Relaxed structures: WMo3STe7

In WMo3STe7, one S atom in 4 was replaced by Cl or As. All runs used one cell of 48 atoms, in which the atoms and the lattice relaxed.

WMo3STe7 (Pm), relaxed in PBE+D3(BJ):
{"group": "Pm", "cell": {"a": 6.295, "b": 3.409, "c": 13.38, "beta": 97.2}, "sites": [["Mo", "1a", 0.2051, 0, 0.019], ["Mo", "1a", 0.656, 0, 0.4889], ["Mo", "1b", 0.2945, 0.5, 0.5012], ["S", "1b", 0.1304, 0.5, 0.1368], ["Te", "1a", 0.0146, 0, 0.3825], ["Te", "1a", 0.436, 0, 0.6509], ["Te", "1a", 0.6296, 0, 0.1212], ["Te", "1a", 0.9108, 0, 0.8518], ["Te", "1b", 0.4264, 0.5, 0.9007], ["Te", "1b", 0.5139, 0.5, 0.3405], ["Te", "1b", 0.9366, 0.5, 0.605], ["W", "1b", 0.8461, 0.5, 0.0015]]}

Cl substituting for S in WMo3STe7 (Pm), 1 in 4, relaxed in PBE+D3(BJ):
48
Lattice="-6.2825 6.8266 0.2562 -6.2825 -6.8266 0.2562 5.137 0 13.157" pbc="T T T"
W -7.265 -1.674 0.312
W -7.26 1.707 0.319
W -7.265 5.087 0.312
Mo -4.983 -3.203 0.416
Mo -5.018 0.013 0.445
Mo -5.018 3.401 0.445
Mo -11.266 -0.21 0.672
Te -2.448 0.01 1.69
Te -8.731 -3.424 1.946
Cl -5.56 -5.12 1.982
Te -8.747 -0.026 1.985
S -5.618 1.707 2.041
Te -8.747 3.439 1.985
S -5.651 -1.636 2.074
S -5.651 5.049 2.074
Te -3.443 -5.12 4.716
Te -3.446 -1.702 4.713
Te -3.449 1.707 4.714
Te -3.446 5.115 4.713
Te -0.349 -0.001 5.15
Te -6.631 -3.412 5.406
Te -6.63 0 5.405
Te -6.63 3.414 5.405
Mo -2.724 -3.411 6.655
Mo -2.725 0.002 6.658
Mo -2.725 3.412 6.658
Mo -5.002 -5.12 6.917
Mo -5.004 -1.704 6.918
Mo -9.007 -0.002 6.911
Mo -5.007 1.707 6.919
Mo -5.004 5.117 6.918
Te -1.092 -1.706 8.136
Te -1.09 1.707 8.136
Te -7.374 -1.708 8.392
Te -7.378 1.707 8.395
Te 1.998 0.002 8.617
Te -4.285 -3.415 8.873
Te -4.29 0.004 8.88
Te -4.29 3.41 8.88
Te -1.515 -3.386 11.448
Te -1.563 0.017 11.45
Te -1.563 3.397 11.45
Te -7.797 -0.028 11.705
Te 1.641 -1.682 11.91
Te 1.677 1.707 11.963
Te -4.641 -1.731 12.166
Te -4.712 1.707 12.311
W -2.09 -5.12 13.429

As substituting for S in WMo3STe7 (Pm), 1 in 4, relaxed in PBE+D3(BJ):
48
Lattice="-6.299 6.8353 0.2142 -6.299 -6.8353 0.2142 5.2312 0 12.998" pbc="T T T"
W -7.273 -5.126 0.275
W -7.264 -1.704 0.261
W -7.274 1.709 0.273
W -7.264 5.121 0.261
Mo -5.03 -3.415 0.442
Mo -5.035 0.019 0.414
Mo -5.035 3.398 0.414
Mo -11.328 -0.002 0.656
Te -2.48 0.001 1.659
Te -8.779 -3.418 1.873
Te -8.791 0 1.893
Te -8.791 3.417 1.893
S -5.643 -1.692 2.004
S -5.644 1.709 2.012
S -5.643 5.109 2.004
As -5.631 -5.126 2.22
Te -3.384 -5.126 4.59
Te -3.401 -1.71 4.582
Te -3.403 1.709 4.574
Te -3.401 5.127 4.582
Te -0.293 0.006 5.034
Te -6.592 -3.423 5.248
Te -6.6 -0.002 5.253
Te -6.6 3.42 5.253
Mo -2.685 -3.412 6.53
Mo -2.691 0.004 6.52
Mo -2.691 3.414 6.52
Mo -8.984 -0.005 6.744
Mo -4.974 -5.126 6.769
Mo -4.977 -1.71 6.768
Mo -4.979 1.709 6.764
Mo -4.977 5.127 6.768
Te -1.064 -1.703 7.998
Te -1.064 1.709 7.993
Te -7.363 -1.714 8.212
Te -7.359 1.709 8.212
Te 2.028 -0.002 8.52
Te -4.271 -3.415 8.735
Te -4.27 0.001 8.729
Te -4.27 3.417 8.729
Te -1.447 -3.418 11.259
Te -1.456 0.006 11.256
Te -1.456 3.412 11.256
Te -7.746 0 11.474
Te 1.739 -1.711 11.814
Te 1.745 1.709 11.791
Te -4.56 -1.706 12.028
Te -4.571 1.709 12.039
